Relaxed structures: Cd2AsBr

A uniaxial stress strained a sheet of Cd2AsBr in its plane, at right angles to a shortest lattice vector. Positive strain is tensile. The atoms and the rest of the lattice relaxed, so that the only stress is the imposed one.

A sheet of Cd2AsBr, relaxed in PBE (GPAW):
4
Lattice="0 4.4991 0 -3.8963 -2.2496 0 0 0 17.0407" pbc="T T F"
Cd -2.598 0 6.572
As -1.299 2.25 6.637
Cd -1.299 2.25 9.216
Br 0 0 10.496

A sheet of Cd2AsBr, +0.8% uniaxial strain in its plane, at right angles to a shortest lattice vector, relaxed in PBE (GPAW) (doubtful: the k-mesh, or the interpolation on it, may be too coarse):
4
Lattice="0 4.4683 0 -3.9275 -2.2341 0 0 0 17.0407" pbc="T T F"
Cd -2.648 0 6.574
As -1.315 2.234 6.637
Cd -1.29 2.234 9.216
Br -3.912 2.234 10.494

A sheet of Cd2AsBr, +1.6% uniaxial strain in its plane, at right angles to a shortest lattice vector, relaxed in PBE (GPAW) (doubtful: the k-mesh, or the interpolation on it, may be too coarse):
4
Lattice="0 4.449 0 -3.9586 -2.2245 0 0 0 17.0407" pbc="T T F"
Cd -2.688 0 6.577
As -1.33 2.225 6.637
Cd -1.287 2.225 9.216
Br -3.932 2.225 10.49

A sheet of Cd2AsBr, +2.4% uniaxial strain in its plane, at right angles to a shortest lattice vector, relaxed in PBE (GPAW) (doubtful: the k-mesh, or the interpolation on it, may be too coarse):
4
Lattice="0 4.4303 0 -3.9898 -2.2152 0 0 0 17.0407" pbc="T T F"
Cd -2.726 0 6.579
As -1.345 2.215 6.638
Cd -1.283 2.215 9.216
Br -3.955 2.215 10.487

A sheet of Cd2AsBr, +2.4% uniaxial strain in its plane, at right angles to a shortest lattice vector, other dimensions held, relaxed in PBE (GPAW):
4
Lattice="0 4.499 0 -3.9898 -2.2495 0 0 0 17.0407" pbc="T T F"
Cd -2.704 0 6.591
As -1.34 2.25 6.64
Cd -1.296 2.25 9.22
Br -3.969 2.25 10.47
